Relaxed structures: Co3Ni3Cu

In Co3Ni3Cu, every Co atom was replaced by Rh or Ir. Each began in the structure of Co3Ni3Cu, and the atoms and the lattice relaxed within its symmetry.

Rh3Ni3Cu (Cm), spin-polarized, relaxed in PBEsol:
{"group": "Cm", "cell": {"a": 8.478, "b": 2.61, "c": 7.639, "beta": 94.75}, "sites": [["Cu", "2a", 0.282, 0, 0.1398], ["Ni", "2a", 0.0741, 0.5, 0.2906], ["Ni", "2a", 0.1437, 0, 0.5695], ["Ni", "2a", 0.2126, 0.5, 0.8542], ["Rh", "2a", 0.0015, 0, 0.0059], ["Rh", "2a", 0.3573, 0.5, 0.4247], ["Rh", "2a", 0.4288, 0, 0.7153]]}

Ir3Ni3Cu (Cm), relaxed in PBEsol:
{"group": "Cm", "cell": {"a": 8.429, "b": 2.637, "c": 7.744, "beta": 94.68}, "sites": [["Cu", "2a", 0.2832, 0, 0.1433], ["Ir", "2a", 0.0017, 0, 0.0033], ["Ir", "2a", 0.3575, 0.5, 0.427], ["Ir", "2a", 0.4284, 0, 0.715], ["Ni", "2a", 0.0724, 0.5, 0.287], ["Ni", "2a", 0.1437, 0, 0.5665], ["Ni", "2a", 0.213, 0.5, 0.8579]]}

Rh3Ni3Cu (Cm), held on the lattice of Co3Ni3Cu, relaxed in r2SCAN:
{"group": "Cm", "cell": {"a": 8.281, "b": 2.459, "c": 7.421, "beta": 96.22}, "sites": [["Cu", "2a", 0.2805, 0, 0.1374], ["Ni", "2a", 0.075, 0.5, 0.2919], ["Ni", "2a", 0.1447, 0, 0.5699], ["Ni", "2a", 0.2127, 0.5, 0.8556], ["Rh", "2a", 0.0004, 0, 0.0089], ["Rh", "2a", 0.3575, 0.5, 0.4212], ["Rh", "2a", 0.4292, 0, 0.7151]]}

Rh3Ni3Cu (Cm), held on the lattice of Co3Ni3Cu, relaxed in PBEsol:
{"group": "Cm", "cell": {"a": 8.187, "b": 2.451, "c": 7.379, "beta": 95.93}, "sites": [["Cu", "2a", 0.2805, 0, 0.138], ["Ni", "2a", 0.0753, 0.5, 0.2913], ["Ni", "2a", 0.1446, 0, 0.5699], ["Ni", "2a", 0.2126, 0.5, 0.8557], ["Rh", "2a", 0.0002, 0, 0.0085], ["Rh", "2a", 0.3579, 0.5, 0.4215], ["Rh", "2a", 0.429, 0, 0.7151]]}
